Computed properties of IrPd3Ni (Cm)

IrPd3Ni was built from Rh4Ni (I4/m) by replacing 75% of the Rh by Pd in an ordered pattern, then replacing Rh by Ir.

How was it computed?
PBEsol: plane-wave DFT (VASP), gave the structure
MACE-MPA-0: machine-learned potential, relaxed for itself
r2SCAN: meta-GGA DFT (VASP), at the PBEsol geometry
mBEEF: meta-GGA DFT (VASP), at the PBEsol geometry

Computing times, on virtual CPUs of a shared AMD EPYC server
Method | k-points | One run
PBEsol (VASP) | 12×12×12 | not given
r2SCAN (VASP) | 12×12×12 | not given
mBEEF (VASP) | 12×12×12 | not given
MACE-MPA-0 | n/a | under 1 s on 1 CPU
PBEsol+DMFT (w2dynamics) | 10×10×10 | 15 min on 16 CPUs
One run is the wall time to compute the 5-atom cell from scratch, at fixed geometry with those k-points, plus any analysis of its bands, orbitals and charges, which differs between methods. DMFT's k-points and times are for primitive cells, which can have fewer atoms, and one run covers its bands and all the iterations of its loop.

mBEEF is a meta-GGA that was fitted to molecules, solids and adsorption together. The density of states is a broadened average over interpolated bands, and can be 20% or more from the value at the Fermi level itself. The spins were started parallel, and another order may lie lower.

Where are the atoms?
The crystal is monoclinic, Cm (No. 8), with a = 8.456 Å, b = 3.787 Å, c = 5.997 Å, β = 134.7°. Its sites are Ni 2a (0.005, 0, 0.011); Ir 2a (0.397, 0, 0.192); Pd 2a (0.604, 0, 0.803), 2a (0.201, 0, 0.600), 2a (0.794, 0, 0.393).

What does the calculation predict?
Property | Method and value
Formation energy (eV/atom) | PBEsol gives 0.101, MACE-MPA-0 gives 0.107
Spin moment per atom (μB) | PBEsol gives 0.18, r2SCAN gives 0.47, mBEEF gives 0.35
Volume per atom (Å³) | PBEsol gives 13.64, MACE-MPA-0 gives 14.33
Bulk modulus (GPa) | MACE-MPA-0 gives 193
Density of states at E_F (states/eV per atom) | PBEsol gives 1.67, r2SCAN gives 1.23, mBEEF gives 1.23

It has no band gap in PBEsol, and the states at the Fermi level are mainly Pd d, Ir d and Ni d. Local-orbital LDA in the program SIESTA disagrees on the spin moment per atom, giving 0.00 μB. Dynamical mean-field theory (PBEsol+DMFT in w2dynamics; U = 8.5 eV and J = 0.93 eV on Ni d; U = 5.1 eV and J = 0.7 eV on Pd d) describes the paramagnet at 600 K. Such results depend on U and J. The paramagnet is a Fermi liquid. It has a mass enhancement of 1.3 and no large unscreened d moment.

What is known of its stability?
At 0 K, MACE-MPA-0 finds no imaginary vibration in a supercell of 40 atoms. In PBEsol it is unstable against its elements.